Crystal record: TaSi5C6 (P31m)

TaSi5C6 was built from SnSi5C6 (P31m; itself made from SiC by substitution) by replacing Sn by Ta.

Method
PBE: plane-wave DFT (VASP), gave the structure
PET-OMat-S: machine-learned potential, relaxed for itself

Computing times, on virtual CPUs of a shared server
Method | k-points | One run
PBE (VASP) | 6×6×6 | not given
r2SCAN (GPAW) | 6×6×6 | 3.8 min on 4 CPUs
PET-OMat-S | n/a | under 1 s on 1 CPU
One run is the wall time to compute the 12-atom cell from scratch, at fixed geometry with those k-points, plus any analysis of its bands, orbitals and charges, which differs between methods.

The density of states is a broadened average over interpolated bands, and can be 20% or more from the value at the Fermi level itself. The orbitals' densities at the program's own Fermi level add up to more than the PBE density of states. Two such values in three are over 10% too low, and some by half. The formation energy's elemental references include diamond-cubic C.

Properties
Property | PBE | PET-OMat-S
Formation energy (eV/atom) | −0.052 | −0.079
Volume per atom (Å³) | 11.09 | 11.08
Bulk modulus (GPa) | n/a | 198
Density of states within 0.4 eV of E_F (states/eV per atom) | 0.25 | n/a

It has no band gap in PBE, and the states at the Fermi level are mainly Ta d.

Stability
At 0 K, PET-OMat-S finds no imaginary vibration at the zone centre.

Structure
The crystal is trigonal (P31m). Its primitive cell in fractional coordinates:
a, b, c = 5.517, 5.517, 5.049 Å; α, β, γ = 90°, 90°, 120°
C 0.3333 0.6667 0.8764
C 0.6314 0 0.3729
C 0.6667 0.3333 0.8764
C 0 0.6314 0.3729
C 0 0 0.901
C 0.3686 0.3686 0.3729
Si 0.3333 0.6667 0.5032
Si 0.6569 0 0.0009
Si 0.6667 0.3333 0.5032
Si 0 0.6569 0.0009
Si 0.3431 0.3431 0.0009
Ta 0 0 0.4681